Relaxed structures from a DFT study of interstitial Ni in LiTaO3 (R3c)

They can include metastable forms and reference structures, such as a clean host or a free molecule. Learned potentials proposed many of the starting structures, and made any amorphous part.

A periodic cell (Li16NiO48Ta16, charge +2, atomic moments summing to 1.9 μB), relaxed in r2SCAN:
81
Lattice="5.1374 -8.8982 0 -5.1374 -8.8982 0 -5.1374 -2.9661 -9.201" pbc="T T T"
Li -7.682 -16.283 -9.17
Li -2.596 -16.292 -9.169
Li -5.132 -11.877 -9.185
Ta -7.657 -10.352 -8.525
Ta -2.612 -10.336 -8.523
Ta -5.15 -5.975 -8.525
Ta -5.138 -14.818 -8.361
O -4.226 -19.417 -7.578
O -1.601 -11.726 -7.58
O -4.439 -4.404 -7.581
O -4.13 -16.152 -7.462
O -6.794 -15.024 -7.462
O -1.621 -15.027 -7.507
O -4.484 -13.281 -7.464
O -6.713 -11.668 -7.506
O -4.225 -10.576 -7.522
O -1.939 -8.855 -7.515
O -7.052 -8.828 -7.526
O -4.13 -7.25 -7.52
Li -5.154 -17.749 -6.901
Li -2.577 -13.358 -6.87
Li -7.67 -13.34 -6.9
Li -5.134 -8.884 -6.846
Ta 0.006 -11.856 -6.494
Ta -2.535 -16.335 -6.172
Ta -5.132 -11.813 -6.173
Ta -2.609 -7.422 -6.172
O -3.548 -17.628 -5.188
O -3.175 -14.756 -5.225
O -6.168 -13.155 -5.221
O -0.96 -13.118 -5.218
O -3.501 -12.042 -5.187
O -0.618 -10.391 -5.213
O -5.785 -10.303 -5.208
O -3.582 -8.742 -5.207
O -6.041 -7.61 -5.202
O -0.929 -7.645 -5.221
O -3.225 -5.886 -5.195
O -3.563 -3.145 -5.211
Li -5.131 -14.824 -4.653
Li -7.685 -10.367 -4.596
Li -2.582 -10.353 -4.59
Li -5.142 -5.936 -4.605
Ta -2.607 -13.371 -3.906
Ni -0.002 -11.848 -3.919
Ta -5.137 -8.886 -3.857
Ta -0.019 -8.841 -3.908
Ta -2.524 -4.451 -3.906
O -1.656 -18.009 -2.912
O -1.569 -14.637 -2.912
O -4.221 -13.53 -2.915
O 0.868 -13.423 -2.935
O -1.797 -11.817 -2.94
O 0.927 -10.311 -2.931
O -4.11 -10.207 -2.912
O -1.627 -9.099 -2.908
O 0.658 -7.354 -2.926
O -4.5 -7.335 -2.915
O -1.576 -5.768 -2.915
O -1.939 -2.916 -2.919
Li -2.545 -16.313 -2.296
Li -5.137 -11.827 -2.304
Li -2.591 -7.414 -2.29
Li 0.016 -11.852 -1.726
Ta -0.008 -14.804 -1.576
Ta -2.55 -10.379 -1.573
Ta 2.558 -10.388 -1.575
Ta -0.001 -5.924 -1.599
O -3.569 -11.713 -0.653
O 1.908 -8.831 -0.659
O -3.476 -6.118 -0.651
O -1.014 -16.123 -0.634
O -0.615 -13.287 -0.561
O 1.552 -11.674 -0.559
O -0.933 -10.599 -0.555
O -3.188 -8.841 -0.63
O -0.987 -7.252 -0.624
O 1.642 -6.109 -0.621
O -0.657 -4.4 -0.626
O -0.936 -1.696 -0.627
Li -5.139 -8.883 -0.265

A periodic cell (Li16NiO48Ta16, charge +4), relaxed in r2SCAN:
81
Lattice="5.1374 -8.8982 0 -5.1374 -8.8982 0 -5.1374 -2.9661 -9.201" pbc="T T T"
Li -7.678 -16.278 -9.18
Li -2.616 -16.307 -9.183
Li -5.123 -11.904 -9.184
Ta -7.642 -10.344 -8.539
Ta -2.64 -10.342 -8.537
Ta -5.142 -6.014 -8.541
Ta -5.141 -14.83 -8.371
O -4.247 -19.385 -7.555
O -1.638 -11.773 -7.554
O -4.397 -4.431 -7.552
O -1.585 -15.022 -7.486
O -6.748 -11.659 -7.487
O -4.243 -10.593 -7.526
O -1.943 -8.907 -7.497
O -7.049 -8.827 -7.527
O -4.12 -7.276 -7.526
O -4.105 -16.13 -7.446
O -6.781 -15.074 -7.447
O -4.525 -13.285 -7.449
Li -5.159 -17.681 -6.973
Li -7.606 -13.386 -6.962
Li -2.65 -13.418 -6.973
Li -5.138 -8.898 -6.84
Ta 0.001 -11.865 -6.618
Ta -2.514 -16.363 -6.178
Ta -5.134 -11.797 -6.176
Ta -2.639 -7.445 -6.177
O -3.55 -17.624 -5.171
O -3.125 -14.732 -5.236
O -6.231 -13.141 -5.234
O -3.526 -12.058 -5.16
O -5.794 -10.304 -5.202
O -3.591 -8.766 -5.202
O -0.924 -7.723 -5.231
O -6.032 -7.622 -5.196
O -3.212 -5.91 -5.177
O -0.86 -13.068 -5.104
O -0.621 -10.525 -5.102
O -3.67 -3.102 -5.105
Li -5.139 -14.827 -4.779
Li -2.541 -19.245 -4.575
Li -2.617 -10.38 -4.579
Li -5.119 -5.97 -4.58
Ni -0.005 -11.864 -3.978
Ta -2.637 -13.402 -3.896
Ta -5.141 -8.897 -3.858
Ta -0.014 -8.816 -3.893
Ta -2.499 -4.481 -3.892
O 0.803 -13.321 -2.996
O -1.666 -11.834 -2.993
O 0.855 -10.442 -2.99
O -1.664 -18.05 -2.909
O -1.593 -14.649 -2.889
O -4.229 -13.53 -2.896
O -4.087 -10.207 -2.907
O -1.617 -9.093 -2.89
O 0.674 -7.372 -2.9
O -4.523 -7.326 -2.915
O -1.587 -5.794 -2.897
O -1.93 -2.946 -2.901
Li -5.115 -11.815 -2.315
Li 2.594 -7.458 -2.301
Li -2.62 -7.413 -2.302
Li 0.009 -11.857 -1.733
Ta -0.051 -14.82 -1.565
Ta -2.533 -10.351 -1.567
Ta 2.577 -10.432 -1.565
Ta -0.003 -5.934 -1.591
O -3.559 -11.713 -0.666
O 1.909 -8.859 -0.672
O -3.493 -6.125 -0.664
O -1.019 -16.142 -0.623
O -0.618 -13.298 -0.551
O 1.552 -11.689 -0.551
O -3.193 -8.851 -0.616
O -0.986 -7.261 -0.61
O 1.634 -6.121 -0.607
O -0.661 -4.42 -0.61
O -0.932 -1.709 -0.615
O -0.933 -10.61 -0.546
Li -5.138 -8.899 -0.5

A periodic cell (Li16NiO48Ta16), relaxed in r2SCAN:
81
Lattice="5.1374 -8.8982 0 -5.1374 -8.8982 0 -5.1374 -2.9661 -9.201" pbc="T T T"
Li -5.073 -11.884 -9.189
Li -7.672 -7.373 -9.189
Li -0.005 -11.891 -9.074
Li -2.555 -7.428 -9.147
Ta -7.678 -10.379 -8.543
Ta -5.094 -5.911 -8.453
Ta -5.153 -14.828 -8.445
Ta -2.536 -10.383 -8.444
O -4.133 -16.135 -7.495
O -6.789 -15 -7.486
O -1.644 -15.04 -7.523
O -4.471 -13.283 -7.501
O -6.692 -11.657 -7.451
O -1.513 -11.68 -7.47
O -4.169 -10.576 -7.462
O -1.906 -8.79 -7.545
O -4.129 -7.257 -7.495
O -4.528 -4.382 -7.48
O -4.125 -19.46 -7.415
O -7.054 -8.897 -7.432
Li -5.133 -17.763 -6.889
Li -2.518 -13.321 -6.887
Li -2.601 -4.424 -6.906
Li -5.099 -8.894 -6.845
Ta -2.545 -16.258 -6.188
Ta -5.091 -11.887 -6.16
Ta -2.562 -7.45 -6.165
Ta -0.007 -11.774 -6.08
Li -7.599 -10.254 -5.813
O -3.345 -3.243 -5.371
O -3.597 -17.581 -5.257
O -0.845 -10.183 -5.348
O -3.176 -14.738 -5.203
O -6.062 -13.211 -5.151
O -3.457 -12.053 -5.175
O -5.762 -10.333 -5.215
O -3.591 -8.72 -5.192
O -6.075 -7.612 -5.168
O -0.929 -7.565 -5.191
O -3.22 -5.904 -5.197
O -0.95 -13.145 -5.144
Li -2.626 -10.325 -4.551
Li 0.022 -14.829 -4.533
Li 0.07 -5.982 -4.52
Ni 1.539 -11.112 -3.876
Ta -0.011 -8.936 -3.93
Ta -2.516 -4.558 -3.897
Ta -2.548 -13.335 -3.846
Ta -5.193 -8.918 -3.845
O 0.626 -7.35 -2.954
O -1.554 -14.666 -2.875
O 0.954 -13.605 -2.909
O -4.197 -13.547 -2.885
O -1.904 -11.818 -2.863
O -4.152 -10.234 -2.895
O -1.681 -9.119 -2.93
O -4.49 -7.39 -2.886
O -1.554 -5.819 -2.868
O -1.955 -2.955 -2.858
O -1.647 -17.971 -2.828
O 0.867 -10.032 -2.578
Li -2.561 -7.445 -2.364
Li 2.537 -7.415 -2.25
Li 0 -2.97 -2.208
Li -0.068 -11.945 -2.084
Ta 0.023 -14.849 -1.568
Ta -2.561 -10.371 -1.584
Ta 0.044 -5.952 -1.567
Ta 2.603 -10.392 -1.521
O -0.942 -16.148 -0.552
O -0.616 -13.286 -0.609
O -3.56 -11.7 -0.593
O 1.571 -11.697 -0.57
O -0.942 -10.578 -0.568
O -3.223 -8.847 -0.585
O -0.953 -7.285 -0.583
O 1.686 -6.162 -0.616
O -3.455 -6.111 -0.584
O -0.617 -4.421 -0.608
O -0.882 -1.69 -0.574
O 1.996 -8.844 -0.51

A periodic cell (Li16NiO48Ta16, charge +1, atomic moments summing to 1 μB), relaxed in r2SCAN:
81
Lattice="5.1374 -8.8982 0 -5.1374 -8.8982 0 -5.1374 -2.9661 -9.201" pbc="T T T"
Li -7.683 -16.287 -9.173
Li -2.565 -16.297 -9.169
Li -5.143 -11.861 -9.189
Ta -7.699 -10.367 -8.502
Ta -2.603 -10.328 -8.507
Ta -5.142 -5.971 -8.521
Ta -5.135 -14.824 -8.37
O -4.233 -19.492 -7.575
O -1.597 -11.693 -7.574
O -4.438 -4.431 -7.554
O -4.146 -16.17 -7.476
O -1.641 -15.078 -7.546
O -6.795 -15.006 -7.474
O -4.477 -13.284 -7.47
O -6.697 -11.68 -7.522
O -4.227 -10.556 -7.513
O -7.068 -8.853 -7.519
O -1.924 -8.833 -7.514
O -4.127 -7.257 -7.522
Li -2.557 -13.374 -6.913
Li -7.681 -13.33 -6.891
Li -5.146 -8.873 -6.851
Li -0.004 -8.916 -6.881
Ta -0.049 -11.937 -6.366
Ta -2.56 -16.33 -6.169
Ta -5.135 -11.815 -6.177
Ta -2.59 -7.408 -6.168
O -1.112 -13.314 -5.436
O -3.562 -17.659 -5.209
O -3.247 -14.809 -5.214
O -6.169 -13.142 -5.219
O -3.503 -12.032 -5.195
O -0.646 -10.365 -5.218
O -5.78 -10.304 -5.203
O -3.577 -8.728 -5.209
O -6.057 -7.622 -5.205
O -0.932 -7.618 -5.214
O -3.226 -5.869 -5.202
O -3.539 -3.126 -5.205
Li -7.675 -10.359 -4.582
Li -2.591 -10.341 -4.588
Li -5.155 -5.943 -4.635
Li -0.008 -5.921 -4.595
Ta -2.574 -13.364 -3.942
Ni 0.008 -11.79 -3.911
Ta -5.128 -8.881 -3.855
Ta -0.008 -8.869 -3.903
Ta -2.544 -4.423 -3.9
O -1.811 -11.821 -2.962
O -1.621 -17.983 -2.883
O -1.55 -14.643 -2.944
O -4.196 -13.545 -2.941
O 0.858 -13.427 -2.946
O -4.107 -10.217 -2.925
O 1.01 -10.166 -2.85
O -1.633 -9.106 -2.918
O -4.477 -7.333 -2.921
O 0.639 -7.34 -2.934
O -1.585 -5.744 -2.918
O -1.938 -2.896 -2.908
Li -2.561 -16.295 -2.299
Li -5.121 -11.851 -2.299
Li -2.568 -7.414 -2.274
Li 0.04 -11.834 -1.742
Ta -0.003 -14.801 -1.589
Ta -2.55 -10.386 -1.583
Ta 2.579 -10.363 -1.55
Ta 0.003 -5.93 -1.612
O -3.557 -11.723 -0.656
O -0.642 -4.383 -0.654
O -1.014 -16.103 -0.637
O -0.613 -13.275 -0.579
O 1.568 -11.668 -0.556
O -0.922 -10.602 -0.575
O -3.188 -8.852 -0.644
O 1.921 -8.818 -0.618
O -0.999 -7.237 -0.632
O -3.485 -6.117 -0.642
O 1.646 -6.104 -0.625
O -0.905 -1.667 -0.6
Li -5.125 -8.858 -0.122

A periodic cell (Li16NiO48Ta16, charge +3, atomic moments summing to 1 μB), relaxed in r2SCAN:
81
Lattice="5.1374 -8.8982 0 -5.1374 -8.8982 0 -5.1374 -2.9661 -9.201" pbc="T T T"
Li -7.687 -16.298 -9.181
Li -2.613 -16.307 -9.177
Li -5.131 -11.893 -9.179
Ta -7.653 -10.356 -8.54
Ta -2.614 -10.36 -8.526
Ta -5.156 -6.016 -8.536
Ta -5.146 -14.824 -8.37
O -4.238 -19.388 -7.557
O -4.414 -4.44 -7.575
O -4.121 -16.134 -7.451
O -1.608 -15.022 -7.492
O -4.501 -13.282 -7.465
O -6.725 -11.662 -7.5
O -1.6 -11.749 -7.545
O -4.228 -10.591 -7.525
O -1.938 -8.889 -7.51
O -7.06 -8.827 -7.531
O -4.133 -7.281 -7.52
O -6.789 -15.055 -7.449
Li -5.15 -17.708 -6.947
Li -7.64 -13.361 -6.915
Li -2.618 -13.381 -6.922
Li -5.148 -8.906 -6.857
Ta 0.056 -11.88 -6.557
Ta -2.529 -16.349 -6.173
Ta -5.127 -11.809 -6.178
Ta -2.632 -7.45 -6.179
O -3.556 -17.628 -5.181
O -3.138 -14.739 -5.228
O -6.164 -13.174 -5.227
O -3.507 -12.053 -5.179
O -5.788 -10.311 -5.207
O -3.586 -8.767 -5.198
O -0.925 -7.716 -5.23
O -6.038 -7.618 -5.203
O -3.212 -5.919 -5.183
O -3.534 -3.159 -5.242
O -0.876 -13.073 -5.114
O -0.6 -10.508 -5.101
Li -5.124 -14.841 -4.738
Li -7.687 -10.374 -4.617
Li -2.593 -10.379 -4.571
Li -5.133 -5.949 -4.59
Ni 0.015 -11.861 -3.955
Ta -2.629 -13.373 -3.88
Ta -5.151 -8.89 -3.859
Ta -0.019 -8.835 -3.892
Ta -2.501 -4.461 -3.927
O 0.823 -13.339 -2.99
O 0.884 -10.416 -2.979
O -1.67 -18.032 -2.91
O -1.586 -14.642 -2.896
O -4.237 -13.537 -2.901
O -1.814 -11.821 -2.922
O -4.124 -10.195 -2.887
O -1.624 -9.102 -2.895
O 0.669 -7.376 -2.906
O -4.519 -7.325 -2.92
O -1.589 -5.782 -2.91
O -1.93 -2.934 -2.921
Li -2.543 -16.332 -2.293
Li -5.136 -11.826 -2.306
Li -2.612 -7.421 -2.303
Li -0.026 -11.854 -1.734
Ta -0.033 -14.809 -1.577
Ta -2.553 -10.383 -1.57
Ta 2.562 -10.427 -1.577
Ta -0.007 -5.938 -1.598
O 1.914 -8.859 -0.662
O -3.49 -6.117 -0.662
O -1.016 -16.132 -0.635
O -0.623 -13.293 -0.558
O -3.579 -11.721 -0.646
O 1.542 -11.69 -0.564
O -3.198 -8.843 -0.621
O -0.991 -7.264 -0.619
O 1.63 -6.131 -0.61
O -0.671 -4.423 -0.615
O -0.944 -1.718 -0.623
O -0.943 -10.605 -0.545
Li -5.143 -8.903 -0.455

A periodic cell (Li16NiO48Ta16, charge +3, atomic moments summing to 2.9 μB), relaxed in r2SCAN:
81
Lattice="5.1374 -8.8982 0 -5.1374 -8.8982 0 -5.1374 -2.9661 -9.201" pbc="T T T"
Li -7.675 -16.271 -9.173
Li -2.607 -16.294 -9.179
Li -5.126 -11.886 -9.176
Ta -7.65 -10.349 -8.525
Ta -2.627 -10.319 -8.535
Ta -5.152 -5.99 -8.538
Ta -5.139 -14.822 -8.358
O -4.229 -19.421 -7.565
O -1.623 -11.741 -7.582
O -4.423 -4.416 -7.575
O -6.794 -15.031 -7.457
O -1.609 -15.026 -7.499
O -4.496 -13.28 -7.452
O -6.722 -11.666 -7.498
O -4.229 -10.578 -7.522
O -1.939 -8.867 -7.503
O -7.047 -8.83 -7.52
O -4.129 -7.257 -7.524
O -4.122 -16.145 -7.45
Li -5.151 -17.738 -6.912
Li -7.651 -13.351 -6.902
Li -2.612 -13.378 -6.917
Li -5.131 -8.891 -6.842
Ta -0.023 -11.875 -6.546
Ta -2.521 -16.349 -6.178
Ta -5.134 -11.803 -6.173
Ta -2.628 -7.419 -6.179
O -3.545 -17.627 -5.179
O -3.166 -14.75 -5.226
O -6.19 -13.143 -5.216
O -0.945 -13.092 -5.198
O -3.511 -12.039 -5.173
O -0.603 -10.407 -5.193
O -5.785 -10.297 -5.206
O -3.583 -8.742 -5.204
O -6.038 -7.609 -5.195
O -0.925 -7.646 -5.223
O -3.222 -5.889 -5.186
O -3.613 -3.156 -5.164
Li -5.141 -14.808 -4.694
Li -0.002 -14.83 -4.597
Li -7.67 -10.359 -4.579
Li -2.586 -10.35 -4.605
Ta -2.623 -13.388 -3.917
Ni 0.006 -11.806 -3.933
Ta -5.134 -8.887 -3.854
Ta -0.018 -8.8 -3.914
Ta -2.518 -4.464 -3.888
O -1.711 -11.826 -2.964
O -1.654 -18.023 -2.907
O -1.571 -14.628 -2.907
O -4.223 -13.523 -2.91
O 0.855 -13.39 -2.936
O 0.901 -10.344 -2.947
O -4.093 -10.208 -2.91
O -1.617 -9.108 -2.912
O -4.506 -7.333 -2.907
O 0.673 -7.348 -2.915
O -1.577 -5.783 -2.907
O -1.947 -2.915 -2.915
Li -2.536 -16.321 -2.299
Li -5.131 -11.817 -2.311
Li -2.6 -7.417 -2.291
Li 0.017 -11.863 -1.711
Ta -0.017 -14.801 -1.572
Ta -2.541 -10.368 -1.567
Ta 2.564 -10.392 -1.563
Ta -0.003 -5.922 -1.596
O -3.565 -11.714 -0.66
O 1.906 -8.829 -0.663
O -1.02 -16.122 -0.632
O -0.93 -10.603 -0.551
O -3.183 -8.847 -0.627
O -0.983 -7.25 -0.617
O -3.482 -6.125 -0.644
O 1.638 -6.097 -0.613
O -0.666 -4.401 -0.626
O -0.931 -1.692 -0.62
O -0.611 -13.289 -0.548
O 1.556 -11.669 -0.549
Li -5.135 -8.878 -0.368

A periodic cell (Li16NiO48Ta16, charge +1, atomic moments summing to 1 μB), relaxed in r2SCAN:
81
Lattice="5.1374 -8.8982 0 -5.1374 -8.8982 0 -5.1374 -2.9661 -9.201" pbc="T T T"
Li -5.125 -2.987 -9.16
Li -5.142 -11.87 -9.138
Li -2.565 -7.408 -9.141
Ni -2.783 -16.237 -8.594
Ta -2.57 -10.394 -8.479
Ta -5.172 -5.962 -8.461
Ta -5.14 -14.856 -8.413
Ta -7.692 -10.377 -8.45
O -4.212 -19.478 -7.501
O -6.827 -15.045 -7.495
O -4.471 -13.314 -7.494
O -6.691 -11.69 -7.494
O -1.571 -11.702 -7.484
O -4.216 -10.595 -7.493
O -1.946 -8.858 -7.49
O -4.177 -7.28 -7.494
O -4.524 -4.415 -7.504
O -1.68 -15.021 -7.431
O -7.043 -8.856 -7.421
O -4.324 -16.159 -7.224
Li -7.722 -13.347 -7.061
Li -2.572 -13.344 -6.781
Li -0.065 -8.962 -6.788
Li -5.133 -8.905 -6.818
Ta -0.015 -11.874 -6.19
Ta -5.109 -11.847 -6.167
Ta -2.575 -7.446 -6.176
Ta -2.592 -16.347 -6.017
O -6.113 -13.218 -5.227
O -0.992 -13.178 -5.18
O -3.472 -12.071 -5.187
O -5.771 -10.359 -5.167
O -0.64 -10.333 -5.203
O -3.596 -8.756 -5.189
O -0.97 -7.652 -5.154
O -3.268 -5.908 -5.213
O -3.479 -3.153 -5.226
O -3.546 -17.693 -5.093
O -3.197 -14.779 -5.127
O -6.066 -7.617 -5.103
Li 0.02 -5.964 -4.583
Li -0.024 -14.831 -4.539
Li -2.568 -10.38 -4.535
Li -2.518 -1.505 -4.535
Ta -2.574 -4.474 -4.043
Ta -2.551 -13.315 -3.83
Ta -5.1 -8.91 -3.825
Ta -0.027 -8.944 -3.829
O -1.644 -18.046 -2.876
O -1.53 -14.65 -2.874
O 0.993 -13.579 -2.863
O -4.189 -13.548 -2.892
O -1.905 -11.8 -2.862
O -4.13 -10.242 -2.863
O -1.658 -9.11 -2.861
O 0.646 -7.376 -2.912
O -1.576 -5.725 -2.887
O -1.974 -2.984 -2.878
O 0.961 -10.249 -2.831
O -4.466 -7.396 -2.83
Li -2.557 -16.32 -2.291
Li -2.537 -7.422 -2.289
Li -0.007 -2.99 -2.261
Li 0.007 -11.894 -2.219
Ta -0.014 -14.829 -1.555
Ta 2.572 -10.378 -1.573
Ta 0.037 -5.967 -1.593
Ta -2.56 -10.385 -1.512
Li -2.471 -4.446 -1.531
O -0.603 -4.382 -0.684
O -0.982 -16.166 -0.575
O -0.642 -13.305 -0.572
O 1.615 -11.801 -0.592
O 1.913 -8.869 -0.583
O -3.202 -8.815 -0.583
O -1.011 -7.225 -0.587
O 1.668 -6.156 -0.603
O -0.941 -1.703 -0.579
O -3.569 -11.684 -0.543
O -0.93 -10.593 -0.54
O -3.464 -5.984 -0.537

A periodic cell (Li16NiO48Ta16, charge +1, atomic moments summing to 1 μB), relaxed in r2SCAN:
81
Lattice="5.1374 -8.8982 0 -5.1374 -8.8982 0 -5.1374 -2.9661 -9.201" pbc="T T T"
Li -7.658 -16.277 -9.166
Li -5.094 -11.882 -9.156
Li -2.585 -16.273 -9.148
Ta -7.675 -10.378 -8.531
Ta -2.556 -10.35 -8.454
Ta -5.118 -5.969 -8.489
Ta -5.136 -14.829 -8.425
O -4.483 -4.416 -7.57
O -4.117 -16.139 -7.48
O -6.785 -15.032 -7.48
O -1.627 -15.045 -7.507
O -4.48 -13.281 -7.487
O -6.683 -11.651 -7.453
O -1.547 -11.709 -7.495
O -4.171 -10.571 -7.467
O -1.858 -8.856 -7.457
O -4.119 -7.283 -7.503
O -4.14 -19.477 -7.447
O -7.067 -8.901 -7.415
Li -5.07 -17.772 -6.874
Li -2.567 -13.359 -6.863
Li -7.698 -13.327 -6.94
Li -5.121 -8.914 -6.819
Ta -0.025 -11.938 -6.267
Ta -2.543 -16.267 -6.152
Ta -2.582 -7.451 -6.165
Ta -5.082 -11.877 -6.148
Li -7.593 -10.279 -5.772
O -3.378 -3.328 -5.415
O -3.577 -17.582 -5.199
O -3.193 -14.738 -5.197
O -0.974 -13.213 -5.205
O -3.44 -12.04 -5.18
O -5.757 -10.324 -5.212
O -3.564 -8.745 -5.184
O -6.055 -7.613 -5.166
O -0.923 -7.587 -5.172
O -3.215 -5.928 -5.173
O -6.06 -13.189 -5.138
O -0.513 -10.401 -5.109
Li -5.075 -14.799 -4.549
Li 0.017 -14.847 -4.509
Li -2.557 -10.363 -4.493
Ni 1.161 -11.094 -4.069
Ta -0.03 -8.773 -3.851
Ta -2.528 -4.544 -3.895
Ta -2.541 -13.331 -3.848
Ta -5.174 -8.914 -3.837
O -1.55 -14.653 -2.874
O 0.941 -13.583 -2.914
O -4.188 -13.522 -2.876
O -1.885 -11.796 -2.89
O -4.135 -10.23 -2.894
O -1.677 -9.071 -2.914
O -4.488 -7.378 -2.883
O 0.703 -7.289 -2.904
O -1.531 -5.788 -2.878
O -2.108 -2.879 -2.95
O -1.628 -17.968 -2.815
O 0.853 -10.026 -2.593
Li -2.583 -7.416 -2.3
Li -0.014 -2.945 -2.288
Li -2.532 -16.295 -2.246
Li -0.063 -11.923 -2.031
Ta 0.026 -14.837 -1.565
Ta -2.56 -10.386 -1.569
Ta 2.58 -10.359 -1.515
Ta 0.049 -5.91 -1.544
O -0.967 -16.138 -0.571
O -0.608 -13.284 -0.595
O -3.558 -11.716 -0.608
O 1.572 -11.685 -0.552
O -0.947 -10.59 -0.555
O -3.205 -8.843 -0.599
O -0.947 -7.254 -0.589
O -3.454 -6.114 -0.59
O 1.682 -6.103 -0.562
O -0.662 -4.395 -0.616
O -0.901 -1.714 -0.61
O 1.964 -8.823 -0.535
Li -5.13 -8.918 -0.051

A periodic cell (Li16NiO48Ta16), relaxed in r2SCAN:
81
Lattice="5.1374 -8.8982 0 -5.1374 -8.8982 0 -5.1374 -2.9661 -9.201" pbc="T T T"
Li -2.589 -16.296 -9.161
Li -0.019 -11.857 -9.193
Li -2.606 -7.413 -9.19
Ta -2.678 -10.404 -8.652
Ta -5.159 -14.8 -8.493
Ta -7.69 -10.395 -8.498
Ta -5.165 -5.961 -8.481
Li -5.103 -17.786 -7.929
O -4.207 -19.532 -7.564
O -1.607 -11.797 -7.594
O -4.292 -10.584 -7.586
O -1.999 -8.72 -7.646
O -4.146 -16.151 -7.549
O -6.776 -15 -7.5
O -1.669 -15.048 -7.527
O -4.486 -13.291 -7.53
O -6.714 -11.727 -7.535
O -7.082 -8.861 -7.517
O -4.169 -7.245 -7.501
O -4.453 -4.444 -7.529
Li -2.595 -13.393 -6.887
Li -5.148 -8.881 -6.872
Li -2.564 -4.462 -6.879
Ni -1.616 -10.2 -6.546
Ta -2.618 -16.343 -6.183
Ta 0.004 -11.945 -6.241
Ta -5.143 -11.848 -6.207
Ta -2.536 -7.435 -6.187
O -3.548 -17.629 -5.158
O -3.242 -14.779 -5.244
O -6.138 -13.176 -5.23
O -1.025 -13.225 -5.24
O -3.499 -12.044 -5.23
O -5.794 -10.325 -5.234
O -3.598 -8.727 -5.216
O -6.09 -7.617 -5.22
O -0.937 -7.572 -5.155
O -3.223 -5.883 -5.227
O -3.468 -3.176 -5.234
O -0.559 -10.443 -5.017
Li -5.144 -5.951 -4.653
Li 2.54 -10.383 -4.588
Li -0.007 -5.916 -4.595
Li -2.68 -10.389 -4.327
Ta -2.594 -13.346 -3.911
Ta -5.167 -8.889 -3.903
Ta -0.013 -8.896 -3.882
Ta -2.592 -4.442 -3.94
O -4.253 -13.544 -2.96
O -1.649 -17.989 -2.911
O -1.599 -14.669 -2.93
O 0.902 -13.526 -2.931
O -1.961 -11.824 -2.923
O -4.146 -10.213 -2.93
O 1.006 -10.203 -2.897
O -1.668 -9.113 -2.903
O -4.5 -7.358 -2.932
O 0.635 -7.351 -2.918
O -1.603 -5.77 -2.929
O -1.923 -2.919 -2.933
Li -2.614 -16.315 -2.409
Li -0.022 -11.819 -2.327
Li -2.581 -7.439 -2.308
Li -0.001 -2.959 -2.27
Ta -0.011 -14.809 -1.654
Ta -2.598 -10.387 -1.566
Ta 2.571 -10.426 -1.609
Ta -0.054 -5.918 -1.636
O 1.87 -8.873 -0.673
O -1.037 -7.253 -0.652
O 1.609 -6.103 -0.681
O -0.999 -16.111 -0.597
O -0.651 -13.324 -0.59
O -3.593 -11.722 -0.632
O 1.551 -11.713 -0.629
O -0.94 -10.59 -0.622
O -3.239 -8.848 -0.636
O -3.562 -6.122 -0.567
O -0.672 -4.392 -0.639
O -0.936 -1.678 -0.612
Li -0.037 -8.903 -0.002
